Relaxed structures: SnSi5Ge6

In SnSi5Ge6, every Sn atom was replaced by Zr or Pb. Each began in the structure of SnSi5Ge6, and the atoms and the lattice relaxed within its symmetry.

SnSi5Ge6 (P3m1), relaxed in r2SCAN (our DFT code):
{"group": "P3m1", "cell": {"a": 3.971, "c": 19.762}, "sites": [["Ge", "1b", "1/3", "2/3", 0.646], ["Ge", "1b", "1/3", "2/3", 0.9756], ["Ge", "1c", "2/3", "1/3", 0.0186], ["Ge", "1c", "2/3", "1/3", 0.365], ["Ge", "1c", "2/3", "1/3", 0.6888], ["Ge", "1c", "2/3", "1/3", 0.8138], ["Si", "1b", "1/3", "2/3", 0.1782], ["Si", "1b", "1/3", "2/3", 0.5235], ["Si", "1b", "1/3", "2/3", 0.8534], ["Si", "1c", "2/3", "1/3", 0.1411], ["Si", "1c", "2/3", "1/3", 0.4862], ["Sn", "1b", "1/3", "2/3", 0.3098]]}

SnSi5Ge6 (P3m1), relaxed in PBEsol (VASP):
{"group": "P3m1", "cell": {"a": 3.962, "c": 19.72}, "sites": [["Ge", "1b", "1/3", "2/3", 0.646], ["Ge", "1b", "1/3", "2/3", 0.9756], ["Ge", "1c", "2/3", "1/3", 0.0187], ["Ge", "1c", "2/3", "1/3", 0.3655], ["Ge", "1c", "2/3", "1/3", 0.6888], ["Ge", "1c", "2/3", "1/3", 0.8139], ["Si", "1b", "1/3", "2/3", 0.1776], ["Si", "1b", "1/3", "2/3", 0.5236], ["Si", "1b", "1/3", "2/3", 0.8533], ["Si", "1c", "2/3", "1/3", 0.1411], ["Si", "1c", "2/3", "1/3", 0.4868], ["Sn", "1b", "1/3", "2/3", 0.3091]]}

ZrSi5Ge6 (P3m1), unstable to distortion according to a learned potential, relaxed in r2SCAN (our DFT code):
{"group": "P3m1", "cell": {"a": 3.943, "c": 20.128}, "sites": [["Ge", "1b", "1/3", "2/3", 0.6477], ["Ge", "1b", "1/3", "2/3", 0.9724], ["Ge", "1c", "2/3", "1/3", 0.0156], ["Ge", "1c", "2/3", "1/3", 0.3721], ["Ge", "1c", "2/3", "1/3", 0.6905], ["Ge", "1c", "2/3", "1/3", 0.813], ["Si", "1b", "1/3", "2/3", 0.1738], ["Si", "1b", "1/3", "2/3", 0.5271], ["Si", "1b", "1/3", "2/3", 0.8526], ["Si", "1c", "2/3", "1/3", 0.1361], ["Si", "1c", "2/3", "1/3", 0.4902], ["Zr", "1b", "1/3", "2/3", 0.3089]]}

ZrSi5Ge6 (P3m1), unstable to distortion according to a learned potential, relaxed in PBEsol (VASP):
{"group": "P3m1", "cell": {"a": 3.925, "c": 20.115}, "sites": [["Ge", "1b", "1/3", "2/3", 0.6472], ["Ge", "1b", "1/3", "2/3", 0.9723], ["Ge", "1c", "2/3", "1/3", 0.0163], ["Ge", "1c", "2/3", "1/3", 0.372], ["Ge", "1c", "2/3", "1/3", 0.6905], ["Ge", "1c", "2/3", "1/3", 0.8128], ["Si", "1b", "1/3", "2/3", 0.1742], ["Si", "1b", "1/3", "2/3", 0.5268], ["Si", "1b", "1/3", "2/3", 0.8527], ["Si", "1c", "2/3", "1/3", 0.1366], ["Si", "1c", "2/3", "1/3", 0.4902], ["Zr", "1b", "1/3", "2/3", 0.3084]]}

PbSi5Ge6 (P3m1), relaxed in r2SCAN (our DFT code):
{"group": "P3m1", "cell": {"a": 3.976, "c": 19.973}, "sites": [["Ge", "1b", "1/3", "2/3", 0.6477], ["Ge", "1b", "1/3", "2/3", 0.974], ["Ge", "1c", "2/3", "1/3", 0.0164], ["Ge", "1c", "2/3", "1/3", 0.3703], ["Ge", "1c", "2/3", "1/3", 0.69], ["Ge", "1c", "2/3", "1/3", 0.8139], ["Pb", "1b", "1/3", "2/3", 0.3072], ["Si", "1b", "1/3", "2/3", 0.1732], ["Si", "1b", "1/3", "2/3", 0.5266], ["Si", "1b", "1/3", "2/3", 0.8531], ["Si", "1c", "2/3", "1/3", 0.1375], ["Si", "1c", "2/3", "1/3", 0.4901]]}

PbSi5Ge6 (P3m1), relaxed in PBEsol (VASP):
{"group": "P3m1", "cell": {"a": 3.968, "c": 19.922}, "sites": [["Ge", "1b", "1/3", "2/3", 0.6477], ["Ge", "1b", "1/3", "2/3", 0.9741], ["Ge", "1c", "2/3", "1/3", 0.0164], ["Ge", "1c", "2/3", "1/3", 0.3705], ["Ge", "1c", "2/3", "1/3", 0.69], ["Ge", "1c", "2/3", "1/3", 0.8141], ["Pb", "1b", "1/3", "2/3", 0.3067], ["Si", "1b", "1/3", "2/3", 0.1729], ["Si", "1b", "1/3", "2/3", 0.5265], ["Si", "1b", "1/3", "2/3", 0.853], ["Si", "1c", "2/3", "1/3", 0.1376], ["Si", "1c", "2/3", "1/3", 0.4905]]}
